Relaxed structures: Cu2Cd3Sn3O8

In Cu2Cd3Sn3O8, one Sn atom in 6 (site 2 of 2) was replaced by Al or Ag. All runs used one cell of 32 atoms, in which the atoms and the lattice relaxed.

Cu2Cd3Sn3O8 (C2), relaxed in r2SCAN+D3(BJ):
{"group": "C2", "cell": {"a": 7.819, "b": 8.062, "c": 7.279, "beta": 90.59}, "sites": [["Cd", "2a", 0, 0.0313, 0], ["Cd", "2b", 0, 0.0579, 0.5], ["Cd", "2b", 0, 0.6322, 0.5], ["Cu", "4c", 0.2379, 0.8597, 0.3127], ["O", "4c", 0.0087, 0.192, 0.7611], ["O", "4c", 0.1353, 0.6678, 0.7575], ["O", "4c", 0.1695, 0.8127, 0.0743], ["O", "4c", 0.224, 0.4451, 0.4561], ["Sn", "2a", 0, 0.6227, 0], ["Sn", "4c", 0.1865, 0.3507, 0.196]]}

Al substituting for Sn (site 2 of 2) in Cu2Cd3Sn3O8 (C2), 1 in 6, relaxed in r2SCAN:
32
Lattice="7.8165 0 0.0136 0 -8.2889 0 -3.8849 4.1445 -7.2922" pbc="T T T"
O 1.324 -1.299 -6.788
O -2.535 2.383 -6.694
Sn -2.419 -1.333 -5.861
Sn 1.578 2.908 -5.812
O -0.847 -2.747 -5.739
O 3.973 -2.709 -5.586
O 2.901 1.348 -5.464
O -0.014 1.688 -5.447
Cu 1.865 -1.001 -5.063
Cu -2.04 2.806 -4.971
O -2.109 -0.538 -3.967
O 1.765 -4.596 -3.91
Cd -0.007 -3.146 -3.726
Cd 3.911 -3.683 -3.644
Cd 0.021 0.462 -3.635
Cd 3.939 0.999 -3.552
O 2.167 -0.451 -3.369
O 6.041 -4.682 -3.312
Cu 5.972 -1.338 -2.308
Cu 2.066 -5.146 -2.216
O 1.031 -2.796 -1.814
O 3.946 -2.456 -1.832
O -0.041 -6.853 -1.693
O 4.779 -6.891 -1.54
Sn 2.354 -1.236 -1.466
Sn 6.35 -5.477 -1.417
O 6.466 -1.761 -0.584
O 2.608 -5.443 -0.491
Cd 0 -8.229 0
Al 3.908 -6.572 0.007
Cd 3.908 -3.583 0.007
Sn 0 -3.228 0

Al substituting for Sn (site 2 of 2) in Cu2Cd3Sn3O8 (C2), 1 in 6, relaxed in PBEsol:
32
Lattice="7.7807 0 0.0464 0 -8.1871 0 -3.8977 4.0935 -7.2674" pbc="T T T"
O 1.285 -1.355 -6.706
O -2.561 2.424 -6.669
Sn -2.445 -1.31 -5.841
Sn 1.481 2.879 -5.799
O -0.918 -2.772 -5.694
O 3.84 -2.633 -5.517
O 2.822 1.326 -5.426
O -0.109 1.639 -5.427
Cu -2.042 -5.376 -4.95
Cu 1.859 -1.029 -4.999
O 1.71 -4.521 -3.9
O 5.635 -0.498 -3.908
Cd -0.014 -3.03 -3.695
Cd 3.877 -3.672 -3.607
Cd 0.006 0.421 -3.614
Cd 3.897 1.064 -3.526
O -1.752 -4.591 -3.313
O 2.173 -0.427 -3.321
Cu 5.924 -1.282 -2.271
Cu 2.024 -5.122 -2.222
O 1.061 -2.768 -1.795
O 3.991 -2.455 -1.794
O 0.042 -6.726 -1.704
O 4.801 -6.866 -1.527
Sn 6.328 -5.403 -1.38
Sn 2.402 -1.215 -1.422
O 6.444 -1.67 -0.552
O 2.598 -5.449 -0.515
Cd 0 -8.076 0
Al 3.89 -6.591 0.023
Cd 3.89 -3.615 0.023
Sn 0 -3.173 0

Al substituting for Sn (site 2 of 2) in Cu2Cd3Sn3O8 (C2), 1 in 6, relaxed in r2SCAN+D3(BJ):
32
Lattice="7.7319 0 0.0554 0 -8.1146 0 -3.8819 4.0573 -7.2812" pbc="T T T"
O 1.264 -1.386 -6.715
O -2.564 2.414 -6.672
Sn -2.42 -1.285 -5.861
Sn 1.446 2.885 -5.822
O -0.929 -2.75 -5.692
O 3.808 -2.575 -5.513
O 2.774 1.33 -5.454
O -0.113 1.63 -5.446
Cu -2.04 -5.311 -4.952
Cu 1.853 -1.074 -5.003
O 1.678 -4.515 -3.902
O 5.605 -0.491 -3.926
Cd -0.018 -2.995 -3.675
Cd 3.819 -3.622 -3.6
Cd 0.031 0.435 -3.625
Cd 3.868 1.062 -3.551
O -1.755 -4.548 -3.3
O 2.172 -0.458 -3.324
Cu 5.89 -1.254 -2.274
Cu 1.997 -5.131 -2.223
O 1.076 -2.727 -1.772
O 3.963 -2.427 -1.78
O 0.042 -6.632 -1.713
O 4.779 -6.808 -1.534
Sn 6.27 -5.342 -1.364
Sn 2.404 -1.172 -1.403
O 6.414 -1.643 -0.554
O 2.586 -5.444 -0.511
Cd 0 -7.98 0
Al 3.866 -6.595 0.028
Cd 3.866 -3.602 0.028
Sn 0 -3.136 0

Ag substituting for Sn (site 2 of 2) in Cu2Cd3Sn3O8 (C2), 1 in 6, relaxed in r2SCAN:
32
Lattice="7.9623 0 0.0423 0 -8.5663 0 -3.9782 4.2832 -7.0005" pbc="T T T"
Ag -0.011 -3.95 -6.969
Cd -0.011 -0.191 -6.969
Cd 3.97 -4.12 -6.948
Sn 3.97 1.19 -6.948
O -2.59 -0.393 -6.81
O -2.585 2.672 -6.597
Sn 1.451 2.742 -5.442
Cu 2.367 -0.968 -5.3
O 0.127 1.26 -5.309
O -0.543 -1.789 -5.232
O 4.081 -2.928 -5.146
Sn -2.513 -1.513 -5.14
O 3.146 1.525 -5.105
Cu -1.85 -5.361 -5.007
Cd 0.498 -3.316 -3.933
Cd -0.043 -0.013 -3.564
O 1.912 -5.163 -3.472
O 2.045 -0.88 -3.466
O 5.372 -0.282 -3.534
O -1.415 -4.565 -3.404
Cd 3.999 -4.296 -3.374
Cd 3.458 0.967 -3.005
Cu 5.807 -1.078 -1.931
O -0.124 -7.211 -1.792
Sn 6.469 -5.797 -1.797
O 0.81 -2.758 -1.832
O 4.5 -6.072 -1.706
Cu 1.59 -5.251 -1.637
O 3.83 -3.023 -1.629
Sn 2.506 -1.541 -1.496
O 6.542 -1.611 -0.341
O 6.547 -4.676 -0.128

Ag substituting for Sn (site 2 of 2) in Cu2Cd3Sn3O8 (C2), 1 in 6, relaxed in PBEsol:
32
Lattice="7.8703 0 0.0428 0 -8.5334 0 -3.9326 4.2667 -6.9841" pbc="T T T"
Ag -0.011 -3.896 -6.952
Cd -0.011 -0.175 -6.952
Cd 3.924 -4.107 -6.931
Sn 3.924 1.161 -6.931
O -2.531 -0.424 -6.823
O -2.55 2.668 -6.568
Sn 1.396 2.739 -5.451
O -0.495 -1.834 -5.27
Cu 2.354 -1.036 -5.262
O 0.037 1.274 -5.289
O 3.901 -2.855 -5.154
Sn -2.472 -1.545 -5.141
O 3.082 1.509 -5.095
Cu -1.824 -5.325 -4.986
Cd 0.475 -3.301 -3.904
O 1.873 -5.103 -3.487
O 5.356 -0.268 -3.547
Cd -0.033 0.013 -3.539
O -1.445 -4.535 -3.374
Cd 3.943 -4.254 -3.382
O 2.038 -0.836 -3.434
Cd 3.435 0.966 -3.017
Cu 5.735 -1.059 -1.935
O 0.01 -7.121 -1.767
Sn 6.382 -5.812 -1.78
O 0.828 -2.758 -1.826
O 4.405 -6.1 -1.651
Cu 1.557 -5.302 -1.659
O 3.873 -2.993 -1.632
Sn 2.515 -1.528 -1.47
O 6.46 -1.598 -0.353
O 6.442 -4.69 -0.098

Ag substituting for Sn (site 2 of 2) in Cu2Cd3Sn3O8 (C2), 1 in 6, relaxed in r2SCAN+D3(BJ):
32
Lattice="7.8161 0 0.075 0 -8.4611 0 -3.9336 4.2306 -7.0415" pbc="T T T"
Cd 3.869 -4.061 -6.956
Ag -0.039 -3.816 -6.994
Cd -0.039 -0.141 -6.994
Sn 3.869 1.148 -6.956
O -2.544 -0.417 -6.841
O -2.555 2.634 -6.62
Sn 1.385 2.744 -5.465
O -0.514 -1.796 -5.286
Cu 2.294 -1.046 -5.317
O 0.012 1.304 -5.316
O 3.894 -2.851 -5.158
Sn -2.477 -1.509 -5.157
O 3.028 1.467 -5.133
Cu -1.811 -5.32 -5.024
Cd 0.525 -3.244 -3.916
Cd -0.068 0.016 -3.576
O 1.88 -5.135 -3.473
O 1.976 -0.905 -3.473
O 5.27 -0.263 -3.529
O -1.414 -4.493 -3.417
Cd 3.923 -4.215 -3.37
Cd 3.331 0.986 -3.03
Cu 5.666 -1.09 -1.922
O -0.039 -7.081 -1.788
Sn 6.333 -5.74 -1.789
O 0.827 -2.764 -1.813
O 4.369 -6.026 -1.66
Cu 1.562 -5.277 -1.629
O 3.843 -2.926 -1.631
Sn 2.47 -1.486 -1.481
O 6.411 -1.597 -0.326
O 6.4 -4.648 -0.106
